Relaxed structures: Cu2CdGeSe3Te

A uniaxial stress strained Cu2CdGeSe3Te along [010]. Positive strain is tensile. Indices refer to the conventional cell of the ordered crystal (Cm). On the tetragonal axes of the simpler crystal in which Se and Te aren't told apart, [010] is of the type <110>. The atoms and the rest of the lattice relaxed, so that the only stress is the imposed one.

Cu2CdGeSe3Te (Cm), relaxed in vdW-DF3-opt2 (Quantum ESPRESSO):
{"group": "Cm", "cell": {"a": 8.343, "b": 8.32, "c": 6.991, "beta": 125.87}, "sites": [["Cd", "2a", 0.0075, 0.5, 0.5229], ["Cu", "4b", 0.4959, 0.2652, 0.9978], ["Ge", "2a", 0.0208, 0, 0.5168], ["Se", "2a", 0.1125, 0, 0.2432], ["Se", "4b", 0.1434, 0.2314, 0.7857], ["Te", "2a", 0.1331, 0.5, 0.2276]]}

Cu2CdGeSe3Te (Cm), relaxed in LDA (CP2K):
{"group": "Cm", "cell": {"a": 8.202, "b": 8.169, "c": 6.897, "beta": 125.7}, "sites": [["Cd", "2a", 0.0056, 0.5, 0.5228], ["Cu", "4b", 0.4966, 0.2646, 0.9975], ["Ge", "2a", 0.0211, 0, 0.517], ["Se", "2a", 0.1115, 0, 0.2431], ["Se", "4b", 0.1436, 0.2313, 0.785], ["Te", "2a", 0.1338, 0.5, 0.2297]]}

Cu2CdGeSe3Te (Cm), -1% uniaxial strain along [010], relaxed in r2SCAN (our DFT code):
{"group": "Cm", "cell": {"a": 8.327, "b": 8.214, "c": 7.007, "beta": 125.69}, "sites": [["Cd", "2a", 0.0043, 0.5, 0.5213], ["Cu", "4b", 0.4975, 0.2635, 0.9974], ["Ge", "2a", 0.0196, 0, 0.5163], ["Se", "2a", 0.111, 0, 0.2469], ["Se", "4b", 0.1434, 0.2298, 0.7828], ["Te", "2a", 0.1358, 0.5, 0.2329]]}

Cu2CdGeSe3Te (Cm), -1% uniaxial strain along [010], relaxed in PBEsol (our DFT code):
{"group": "Cm", "cell": {"a": 8.261, "b": 8.153, "c": 6.96, "beta": 125.64}, "sites": [["Cd", "2a", 0.0054, 0.5, 0.5215], ["Cu", "4b", 0.4964, 0.2641, 0.997], ["Ge", "2a", 0.0201, 0, 0.5162], ["Se", "2a", 0.1123, 0, 0.2435], ["Se", "4b", 0.1443, 0.2321, 0.7864], ["Te", "2a", 0.1331, 0.5, 0.2295]]}

Cu2CdGeSe3Te (Cm), -1% uniaxial strain along [010], relaxed in vdW-DF3-opt2 (Quantum ESPRESSO):
{"group": "Cm", "cell": {"a": 8.342, "b": 8.237, "c": 7.023, "beta": 125.67}, "sites": [["Cd", "2a", 0.0069, 0.5, 0.5218], ["Cu", "4b", 0.495, 0.2654, 0.9963], ["Ge", "2a", 0.0208, 0, 0.5164], ["Se", "2a", 0.1133, 0, 0.2447], ["Se", "4b", 0.1436, 0.2317, 0.7864], ["Te", "2a", 0.134, 0.5, 0.2293]]}

Cu2CdGeSe3Te (Cm), -1% uniaxial strain along [010], relaxed in HSE06 (our DFT code):
{"group": "Cm", "cell": {"a": 8.368, "b": 8.225, "c": 7.041, "beta": 125.67}, "sites": [["Cd", "2a", 0.0042, 0.5, 0.5199], ["Cu", "4b", 0.4976, 0.2639, 0.9973], ["Ge", "2a", 0.0189, 0, 0.5164], ["Se", "2a", 0.1127, 0, 0.2538], ["Se", "4b", 0.141, 0.2285, 0.778], ["Te", "2a", 0.1394, 0.5, 0.2368]]}

Cu2CdGeSe3Te (Cm), -1% uniaxial strain along [010], relaxed in LDA (CP2K):
{"group": "Cm", "cell": {"a": 8.201, "b": 8.087, "c": 6.927, "beta": 125.51}, "sites": [["Cd", "2a", 0.0047, 0.5, 0.5214], ["Cu", "4b", 0.496, 0.2648, 0.9961], ["Ge", "2a", 0.0209, 0, 0.5168], ["Se", "2a", 0.1121, 0, 0.2446], ["Se", "4b", 0.144, 0.2316, 0.7856], ["Te", "2a", 0.1346, 0.5, 0.2313]]}

Cu2CdGeSe3Te (Cm), -0.5% uniaxial strain along [010], relaxed in r2SCAN (our DFT code):
{"group": "Cm", "cell": {"a": 8.327, "b": 8.256, "c": 6.992, "beta": 125.78}, "sites": [["Cd", "2a", 0.0047, 0.5, 0.522], ["Cu", "4b", 0.4978, 0.2634, 0.9981], ["Ge", "2a", 0.0196, 0, 0.5163], ["Se", "2a", 0.1108, 0, 0.2461], ["Se", "4b", 0.1432, 0.2296, 0.7824], ["Te", "2a", 0.1354, 0.5, 0.2321]]}

Cu2CdGeSe3Te (Cm), -0.5% uniaxial strain along [010], relaxed in PBEsol (our DFT code):
{"group": "Cm", "cell": {"a": 8.261, "b": 8.194, "c": 6.945, "beta": 125.73}, "sites": [["Cd", "2a", 0.0059, 0.5, 0.5222], ["Cu", "4b", 0.4967, 0.264, 0.9978], ["Ge", "2a", 0.0202, 0, 0.5163], ["Se", "2a", 0.1121, 0, 0.2428], ["Se", "4b", 0.1441, 0.2319, 0.7861], ["Te", "2a", 0.1327, 0.5, 0.2286]]}

Cu2CdGeSe3Te (Cm), -0.5% uniaxial strain along [010], relaxed in vdW-DF3-opt2 (Quantum ESPRESSO):
{"group": "Cm", "cell": {"a": 8.342, "b": 8.279, "c": 7.007, "beta": 125.77}, "sites": [["Cd", "2a", 0.0071, 0.5, 0.5223], ["Cu", "4b", 0.4955, 0.2653, 0.9971], ["Ge", "2a", 0.0208, 0, 0.5167], ["Se", "2a", 0.1128, 0, 0.244], ["Se", "4b", 0.1436, 0.2316, 0.7861], ["Te", "2a", 0.1335, 0.5, 0.2284]]}

Cu2CdGeSe3Te (Cm), -0.5% uniaxial strain along [010], relaxed in HSE06 (our DFT code):
{"group": "Cm", "cell": {"a": 8.369, "b": 8.267, "c": 7.026, "beta": 125.75}, "sites": [["Cd", "2a", 0.0045, 0.5, 0.5206], ["Cu", "4b", 0.498, 0.2638, 0.998], ["Ge", "2a", 0.0189, 0, 0.5165], ["Se", "2a", 0.1125, 0, 0.253], ["Se", "4b", 0.1408, 0.2282, 0.7777], ["Te", "2a", 0.1389, 0.5, 0.236]]}

Cu2CdGeSe3Te (Cm), -0.5% uniaxial strain along [010], relaxed in LDA (CP2K):
{"group": "Cm", "cell": {"a": 8.201, "b": 8.128, "c": 6.912, "beta": 125.6}, "sites": [["Cd", "2a", 0.0051, 0.5, 0.5221], ["Cu", "4b", 0.4963, 0.2647, 0.9968], ["Ge", "2a", 0.021, 0, 0.5169], ["Se", "2a", 0.1118, 0, 0.2438], ["Se", "4b", 0.1438, 0.2315, 0.7853], ["Te", "2a", 0.1342, 0.5, 0.2305]]}

Cu2CdGeSe3Te (Cm), +0.5% uniaxial strain along [010], relaxed in r2SCAN (our DFT code):
{"group": "Cm", "cell": {"a": 8.328, "b": 8.339, "c": 6.962, "beta": 125.97}, "sites": [["Cd", "2a", 0.0055, 0.5, 0.5234], ["Cu", "4b", 0.4983, 0.2632, 0.9994], ["Ge", "2a", 0.0198, 0, 0.5166], ["Se", "2a", 0.1102, 0, 0.2447], ["Se", "4b", 0.1428, 0.2293, 0.7818], ["Te", "2a", 0.1346, 0.5, 0.2306]]}

Cu2CdGeSe3Te (Cm), +0.5% uniaxial strain along [010], relaxed in PBEsol (our DFT code):
{"group": "Cm", "cell": {"a": 8.261, "b": 8.277, "c": 6.914, "beta": 125.94}, "sites": [["Cd", "2a", 0.0068, 0.5, 0.5235], ["Cu", "4b", 0.4973, 0.2638, 0.9992], ["Ge", "2a", 0.0206, 0, 0.5166], ["Se", "2a", 0.1115, 0, 0.2414], ["Se", "4b", 0.1436, 0.2316, 0.7854], ["Te", "2a", 0.1319, 0.5, 0.2269]]}

Cu2CdGeSe3Te (Cm), +0.5% uniaxial strain along [010], relaxed in vdW-DF3-opt2 (Quantum ESPRESSO):
{"group": "Cm", "cell": {"a": 8.344, "b": 8.362, "c": 6.976, "beta": 125.98}, "sites": [["Cd", "2a", 0.0079, 0.5, 0.5236], ["Cu", "4b", 0.4962, 0.2651, 0.9985], ["Ge", "2a", 0.0209, 0, 0.5169], ["Se", "2a", 0.1121, 0, 0.2424], ["Se", "4b", 0.1432, 0.2313, 0.7854], ["Te", "2a", 0.1327, 0.5, 0.2268]]}

Cu2CdGeSe3Te (Cm), +0.5% uniaxial strain along [010], relaxed in HSE06 (our DFT code):
{"group": "Cm", "cell": {"a": 8.37, "b": 8.35, "c": 6.995, "beta": 125.91}, "sites": [["Cd", "2a", 0.005, 0.5, 0.5219], ["Cu", "4b", 0.4988, 0.2637, 0.9994], ["Ge", "2a", 0.0187, 0, 0.5166], ["Se", "2a", 0.1119, 0, 0.2518], ["Se", "4b", 0.1407, 0.2277, 0.7771], ["Te", "2a", 0.1379, 0.5, 0.2343]]}

Cu2CdGeSe3Te (Cm), +0.5% uniaxial strain along [010], relaxed in LDA (CP2K):
{"group": "Cm", "cell": {"a": 8.202, "b": 8.21, "c": 6.882, "beta": 125.8}, "sites": [["Cd", "2a", 0.006, 0.5, 0.5235], ["Cu", "4b", 0.4969, 0.2644, 0.9982], ["Ge", "2a", 0.0212, 0, 0.5171], ["Se", "2a", 0.1112, 0, 0.2423], ["Se", "4b", 0.1434, 0.2312, 0.7847], ["Te", "2a", 0.1334, 0.5, 0.2288]]}

Cu2CdGeSe3Te (Cm), +1% uniaxial strain along [010], relaxed in r2SCAN (our DFT code):
{"group": "Cm", "cell": {"a": 8.329, "b": 8.38, "c": 6.947, "beta": 126.07}, "sites": [["Cd", "2a", 0.0059, 0.5, 0.524], ["Cu", "4b", 0.4986, 0.2631, 0], ["Ge", "2a", 0.0199, 0, 0.5168], ["Se", "2a", 0.1099, 0, 0.244], ["Se", "4b", 0.1426, 0.2291, 0.7815], ["Te", "2a", 0.1342, 0.5, 0.2298]]}

Cu2CdGeSe3Te (Cm), +1% uniaxial strain along [010], relaxed in PBEsol (our DFT code):
{"group": "Cm", "cell": {"a": 8.261, "b": 8.318, "c": 6.899, "beta": 126.05}, "sites": [["Cd", "2a", 0.0072, 0.5, 0.5241], ["Cu", "4b", 0.4975, 0.2637, 0.9999], ["Ge", "2a", 0.0208, 0, 0.5168], ["Se", "2a", 0.1111, 0, 0.2406], ["Se", "4b", 0.1433, 0.2315, 0.7851], ["Te", "2a", 0.1315, 0.5, 0.2261]]}

Cu2CdGeSe3Te (Cm), +1% uniaxial strain along [010], relaxed in vdW-DF3-opt2 (Quantum ESPRESSO):
{"group": "Cm", "cell": {"a": 8.344, "b": 8.404, "c": 6.96, "beta": 126.1}, "sites": [["Cd", "2a", 0.0082, 0.5, 0.5242], ["Cu", "4b", 0.4966, 0.2649, 0.9992], ["Ge", "2a", 0.0211, 0, 0.5171], ["Se", "2a", 0.1118, 0, 0.2417], ["Se", "4b", 0.143, 0.2312, 0.7851], ["Te", "2a", 0.1322, 0.5, 0.226]]}

Cu2CdGeSe3Te (Cm), +1% uniaxial strain along [010], relaxed in HSE06 (our DFT code):
{"group": "Cm", "cell": {"a": 8.371, "b": 8.392, "c": 6.98, "beta": 126.0}, "sites": [["Cd", "2a", 0.0053, 0.5, 0.5224], ["Cu", "4b", 0.4991, 0.2636, 0.0001], ["Ge", "2a", 0.0187, 0, 0.5168], ["Se", "2a", 0.1116, 0, 0.2511], ["Se", "4b", 0.1405, 0.2275, 0.7768], ["Te", "2a", 0.1375, 0.5, 0.2336]]}

Cu2CdGeSe3Te (Cm), +1% uniaxial strain along [010], relaxed in LDA (CP2K):
{"group": "Cm", "cell": {"a": 8.201, "b": 8.251, "c": 6.867, "beta": 125.9}, "sites": [["Cd", "2a", 0.0064, 0.5, 0.5241], ["Cu", "4b", 0.4972, 0.2643, 0.9989], ["Ge", "2a", 0.0214, 0, 0.5173], ["Se", "2a", 0.1108, 0, 0.2416], ["Se", "4b", 0.1432, 0.2311, 0.7844], ["Te", "2a", 0.133, 0.5, 0.228]]}

Cu2CdGeSe3Te (Cm), +1% uniaxial strain along [010], other dimensions held, relaxed in r2SCAN (our DFT code):
{"group": "Cm", "cell": {"a": 8.328, "b": 8.38, "c": 6.977, "beta": 125.88}, "sites": [["Cd", "2a", 0.0057, 0.5, 0.5237], ["Cu", "4b", 0.4988, 0.2631, 0.0002], ["Ge", "2a", 0.0199, 0, 0.5168], ["Se", "2a", 0.11, 0, 0.2444], ["Se", "4b", 0.1424, 0.2291, 0.7811], ["Te", "2a", 0.1344, 0.5, 0.2302]]}

Cu2CdGeSe3Te (Cm), +1% uniaxial strain along [010], other dimensions held, relaxed in PBEsol (our DFT code):
{"group": "Cm", "cell": {"a": 8.261, "b": 8.318, "c": 6.93, "beta": 125.83}, "sites": [["Cd", "2a", 0.0069, 0.5, 0.5238], ["Cu", "4b", 0.4977, 0.2637, 0], ["Ge", "2a", 0.0206, 0, 0.5169], ["Se", "2a", 0.1111, 0, 0.2409], ["Se", "4b", 0.1433, 0.2316, 0.7848], ["Te", "2a", 0.1317, 0.5, 0.2266]]}

Cu2CdGeSe3Te (Cm), +1% uniaxial strain along [010], other dimensions held, relaxed in vdW-DF3-opt2 (Quantum ESPRESSO):
{"group": "Cm", "cell": {"a": 8.343, "b": 8.404, "c": 6.991, "beta": 125.87}, "sites": [["Cd", "2a", 0.0078, 0.5, 0.524], ["Cu", "4b", 0.4968, 0.2649, 0.9993], ["Ge", "2a", 0.0209, 0, 0.5172], ["Se", "2a", 0.1117, 0, 0.2419], ["Se", "4b", 0.143, 0.2312, 0.7847], ["Te", "2a", 0.1324, 0.5, 0.2265]]}

Cu2CdGeSe3Te (Cm), +1% uniaxial strain along [010], other dimensions held, relaxed in HSE06 (our DFT code):
{"group": "Cm", "cell": {"a": 8.37, "b": 8.392, "c": 7.011, "beta": 125.82}, "sites": [["Cd", "2a", 0.0051, 0.5, 0.5221], ["Cu", "4b", 0.4992, 0.2634, 0.0003], ["Ge", "2a", 0.0189, 0, 0.5169], ["Se", "2a", 0.1116, 0, 0.2514], ["Se", "4b", 0.1401, 0.2275, 0.7761], ["Te", "2a", 0.138, 0.5, 0.2344]]}

Cu2CdGeSe3Te (Cm), +1% uniaxial strain along [010], other dimensions held, relaxed in LDA (CP2K):
{"group": "Cm", "cell": {"a": 8.202, "b": 8.251, "c": 6.896, "beta": 125.7}, "sites": [["Cd", "2a", 0.006, 0.5, 0.5238], ["Cu", "4b", 0.4974, 0.2643, 0.999], ["Ge", "2a", 0.0212, 0, 0.5173], ["Se", "2a", 0.1108, 0, 0.2418], ["Se", "4b", 0.1432, 0.2311, 0.7841], ["Te", "2a", 0.1331, 0.5, 0.2285]]}
